Relaxed structures: AgIn

In AgIn, every Ag atom was replaced by Zn, Sb or Bi. Each began in the structure of AgIn, and the atoms and the lattice relaxed within its symmetry.

AgIn (C2/m), relaxed in PBEsol (VASP):
{"group": "C2/m", "cell": {"a": 5.298, "b": 3.317, "c": 4.91, "beta": 111.41}, "sites": [["Ag", "2a", 0, 0, 0], ["In", "2d", 0, 0.5, 0.5]]}

AgIn (C2/m), relaxed in PBE (GPAW):
{"group": "C2/m", "cell": {"a": 5.404, "b": 3.406, "c": 5.014, "beta": 111.72}, "sites": [["Ag", "2a", 0, 0, 0], ["In", "2d", 0, 0.5, 0.5]]}

ZnIn (C2/m), unstable to distortion according to a learned potential, relaxed in PBEsol (VASP):
{"group": "C2/m", "cell": {"a": 5.812, "b": 3.299, "c": 4.631, "beta": 115.17}, "sites": [["In", "2d", 0, 0.5, 0.5], ["Zn", "2a", 0, 0, 0]]}

ZnIn (C2/m), unstable to distortion according to a learned potential, relaxed in PBE (SIESTA):
{"group": "C2/m", "cell": {"a": 5.952, "b": 3.377, "c": 4.751, "beta": 115.17}, "sites": [["In", "2d", 0, 0.5, 0.5], ["Zn", "2a", 0, 0, 0]]}

SbIn (C2/m), unstable to distortion according to a learned potential, relaxed in PBEsol (VASP):
{"group": "C2/m", "cell": {"a": 4.991, "b": 3.944, "c": 5.364, "beta": 95.3}, "sites": [["In", "2d", 0, 0.5, 0.5], ["Sb", "2a", 0, 0, 0]]}

SbIn (C2/m), unstable to distortion according to a learned potential, relaxed in PBE (SIESTA):
{"group": "C2/m", "cell": {"a": 5.092, "b": 4.09, "c": 5.539, "beta": 94.93}, "sites": [["In", "2d", 0, 0.5, 0.5], ["Sb", "2a", 0, 0, 0]]}

BiIn (P4/mmm), unstable to distortion according to a learned potential, relaxed in PBEsol (VASP):
{"group": "P4/mmm", "cell": {"a": 3.4, "c": 4.953}, "sites": [["Bi", "1a", 0, 0, 0], ["In", "1d", 0.5, 0.5, 0.5]]}

BiIn (P4/mmm), unstable to distortion according to a learned potential, relaxed in PBE (GPAW):
{"group": "P4/mmm", "cell": {"a": 3.449, "c": 5.096}, "sites": [["Bi", "1a", 0, 0, 0], ["In", "1d", 0.5, 0.5, 0.5]]}

SbIn (C2/m), held on the lattice of AgIn, relaxed in PBEsol (VASP):
{"group": "C2/m", "cell": {"a": 5.3, "b": 3.315, "c": 4.912, "beta": 111.42}, "sites": [["In", "2d", 0, 0.5, 0.5], ["Sb", "2a", 0, 0, 0]]}

SbIn (C2/m), held on the lattice of AgIn, relaxed in PBE (SIESTA):
{"group": "C2/m", "cell": {"a": 5.42, "b": 3.381, "c": 5.044, "beta": 110.72}, "sites": [["In", "2d", 0, 0.5, 0.5], ["Sb", "2a", 0, 0, 0]]}
